Hexagonal HgAs2 from first principles

This crystal was built from HgP2 (P63/mmc) by replacing P by As.

Structure relaxed by PBEsol in the program GPAW.

Computing times, on virtual CPUs of a shared AMD EPYC server
Method | k-points | One run
PBEsol (GPAW) | 14×14×3 | 2.6 min on 2 CPUs
r2SCAN (GPAW) | 14×14×3 | 3.6 min on 4 CPUs
mBEEF (VASP) | 14×14×3 | not given
HSE03 (VASP) | 8×8×2 | not given
HSE06 (VASP) | 14×14×4 | not given
RPA@r2SCAN (VASP) | n/a | not given
One run is the wall time to compute the 6-atom cell from scratch, at fixed geometry with those k-points, plus any analysis of its bands, orbitals and charges, which differs between methods. HSE06 (VASP) takes its exact exchange from every second k-point along each axis. The RPA's time for a cell covers about twenty starts of its program, on the primitive cell and several k-meshes, which count as one run.

The cell's proportions changed by 34% as it relaxed.

Property | PBEsol
Formation energy (eV/atom) | 0.057
Volume per atom (Å³) | 23.15

It has no band gap in PBEsol. It has none in HSE06 either. The machine-learned potential PET-MAD-S 1.6 has no result, as it relaxes the crystal to another structure.

In PBEsol it is unstable against its elements. The RPA's numerical error is about 5 meV per atom in a crystal with a clear gap and 15 in one without, or at times three times that, so it doesn't resolve smaller differences. In RPA@r2SCAN (VASP), at the PBEsol geometry and so with some strain energy, this crystal's formation energy from the elements is 0.065 eV/atom.

The crystal is hexagonal (P63/mmc). Its primitive cell in JSON:
{"lattice_angstrom": [[-1.8238, 3.1588, 0.0], [-1.8238, -3.1588, 0.0], [0.0, 0.0, 12.0575]], "species": ["As", "As", "As", "As", "Hg", "Hg"], "fractional": [[0.3333, 0.6667, 0.0572], [0.6667, 0.3333, 0.9428], [0.6667, 0.3333, 0.5572], [0.3333, 0.6667, 0.4428], [0.0, 0.0, 0.25], [0.0, 0.0, 0.75]]}